Relaxed structures: Sb2SeTe2

Sheets with different numbers of (010) layers were taken from layered Sb2SeTe2, stacked as in the bulk. Indices refer to the conventional cell of the ordered crystal (P-1). On the hexagonal axes of the simpler crystal in which Se and Te aren't told apart, (010) is of the type {0001}. Each sheet stands free in vacuum, and its atoms and in-plane lattice relaxed.

Sb2SeTe2 (P-1), relaxed in HSE06+D3 (VASP):
{"group": "P-1", "cell": {"a": 4.177, "b": 11.05, "c": 11.261, "alpha": 115.62, "beta": 90.03, "gamma": 100.89}, "sites": [["Sb", "2i", 0.0639, 0.1288, 0.8129], ["Sb", "2i", 0.2694, 0.5387, 0.2002], ["Sb", "2i", 0.4068, 0.8141, 0.8142], ["Se", "1a", 0, 0, 0], ["Se", "2i", 0.4782, 0.9573, 0.6644], ["Te", "2i", 0.1334, 0.2678, 0.6358], ["Te", "2i", 0.188, 0.3752, 0.3567], ["Te", "2i", 0.3328, 0.6657, 0.9998]]}

A sheet of Sb2SeTe2 (P-1), 1 layer, relaxed in r2SCAN+D3(BJ) (our DFT code):
15
Lattice="11.07 -0.0076 0 -0.7926 4.1044 0 0 0 20.533" pbc="T T F"
Te 2.259 0.433 6.629
Te 5.621 3.208 6.559
Se 9.501 1.823 6.83
Sb 4.748 0.909 8.239
Sb 7.988 3.657 8.334
Sb 0.684 2.257 8.37
Se 0 0 10.267
Te 7.112 1.362 10.261
Te 3.165 2.735 10.272
Sb 2.29 0.44 12.199
Sb 9.593 1.84 12.163
Sb 5.529 3.188 12.294
Se 0.776 2.274 13.703
Te 8.018 3.663 13.904
Te 4.657 0.889 13.974

A sheet of Sb2SeTe2 (P-1), 1 layer, relaxed in rVV10 (our DFT code):
15
Lattice="11.2851 -0.0078 0 -0.808 4.1831 0 0 0 20.533" pbc="T T F"
Te 5.727 3.269 6.482
Te 2.304 0.442 6.556
Se 9.687 1.858 6.758
Sb 4.837 0.925 8.184
Sb 0.701 2.301 8.33
Sb 8.139 3.726 8.289
Se 0 0 10.267
Te 7.247 1.387 10.261
Te 3.23 2.788 10.272
Sb 2.338 0.45 12.244
Sb 9.776 1.874 12.203
Sb 5.641 3.25 12.349
Se 0.79 2.317 13.775
Te 8.174 3.733 13.977
Te 4.75 0.906 14.051

A sheet of Sb2SeTe2 (P-1), 1 layer, relaxed in HSE06+D3 (VASP):
15
Lattice="11.0182 -0.0004 0 -0.7862 4.089 0 0 0 20.533" pbc="T T F"
Te 2.251 0.433 6.641
Te 5.604 3.198 6.578
Se 9.463 1.821 6.859
Sb 4.732 0.91 8.239
Sb 0.687 2.252 8.373
Sb 7.96 3.651 8.355
Se 0 0 10.267
Te 7.072 1.361 10.26
Te 3.16 2.728 10.273
Sb 2.272 0.438 12.178
Sb 9.545 1.836 12.16
Sb 5.5 3.178 12.294
Se 0.769 2.268 13.674
Te 7.981 3.655 13.892
Te 4.628 0.891 13.955

A sheet of Sb2SeTe2 (P-1), 2 layers, relaxed in r2SCAN+D3(BJ) (our DFT code):
30
Lattice="11.0846 -0.0082 0 -0.7939 4.1122 0 0 0 30.5887" pbc="T T F"
Te 5.614 3.224 6.507
Te 2.254 0.445 6.57
Se 9.502 1.835 6.78
Sb 4.746 0.924 8.174
Sb 0.674 2.273 8.302
Sb 7.993 3.679 8.287
Se 11.066 0 10.191
Te 7.111 1.374 10.209
Te 3.156 2.75 10.212
Sb 2.287 0.455 12.13
Sb 9.601 1.854 12.084
Sb 5.506 3.202 12.228
Se 0.78 2.291 13.64
Te 8.017 3.68 13.825
Te 4.631 0.897 13.914
Te 0.237 0.035 16.675
Te 7.142 1.356 16.764
Se 3.294 2.754 16.949
Sb 9.653 1.834 18.361
Sb 2.581 0.477 18.458
Sb 5.558 3.182 18.504
Se 4.886 0.924 20.398
Te 0.918 2.295 20.377
Te 8.047 3.662 20.38
Sb 7.165 1.357 22.302
Sb 3.4 2.772 22.286
Sb 0.122 0.008 22.415
Se 5.657 3.202 23.808
Te 2.614 0.488 24.019
Te 9.545 1.812 24.082

A sheet of Sb2SeTe2 (P-1), 2 layers, relaxed in rVV10 (our DFT code):
30
Lattice="11.3302 -0.0077 0 -0.8113 4.2022 0 0 0 30.5887" pbc="T T F"
Te 2.317 0.454 6.53
Te 5.746 3.293 6.469
Se 9.724 1.874 6.742
Sb 4.856 0.942 8.15
Sb 0.7 2.322 8.288
Sb 8.179 3.759 8.273
Se 11.322 -0.001 10.219
Te 7.28 1.403 10.24
Te 3.232 2.807 10.242
Sb 9.821 1.893 12.147
Sb 2.348 0.464 12.2
Sb 5.632 3.27 12.305
Se 0.808 2.34 13.748
Te 8.196 3.758 13.919
Te 4.742 0.916 14.023
Te 0.234 0.037 16.566
Te 7.299 1.39 16.67
Se 3.357 2.815 16.841
Sb 9.863 1.877 18.283
Sb 2.628 0.489 18.388
Sb 5.674 3.255 18.442
Te 0.933 2.348 20.347
Te 8.215 3.745 20.349
Se 4.984 0.946 20.37
Sb 7.315 1.389 22.316
Sb 3.464 2.833 22.3
Sb 0.12 0.011 22.439
Se 5.771 3.273 23.846
Te 2.659 0.499 24.059
Te 9.749 1.855 24.12

A sheet of Sb2SeTe2 (P-1), 2 layers, relaxed in HSE06+D3 (VASP):
30
Lattice="11.031 -0.0028 0 -0.7881 4.0929 0 0 0 30.5887" pbc="T T F"
Te 5.596 3.208 6.523
Te 2.244 0.443 6.585
Se 9.461 1.829 6.807
Sb 4.725 0.92 8.175
Sb 0.672 2.263 8.312
Sb 7.959 3.664 8.306
Se 11.014 0.004 10.196
Te 7.069 1.368 10.208
Te 3.15 2.737 10.213
Sb 2.269 0.447 12.115
Sb 9.546 1.843 12.087
Sb 5.476 3.185 12.232
Se 0.768 2.277 13.613
Te 7.975 3.662 13.822
Te 4.607 0.895 13.899
Te 0.237 0.036 16.69
Te 7.112 1.358 16.767
Se 3.288 2.746 16.976
Sb 9.612 1.835 18.357
Sb 2.576 0.483 18.474
Sb 5.542 3.178 18.502
Se 4.862 0.924 20.393
Te 0.907 2.286 20.376
Te 8.019 3.652 20.381
Sb 7.129 1.357 22.282
Sb 3.384 2.76 22.276
Sb 0.12 0.011 22.413
Se 5.627 3.192 23.781
Te 2.601 0.488 24.004
Te 9.492 1.812 24.066
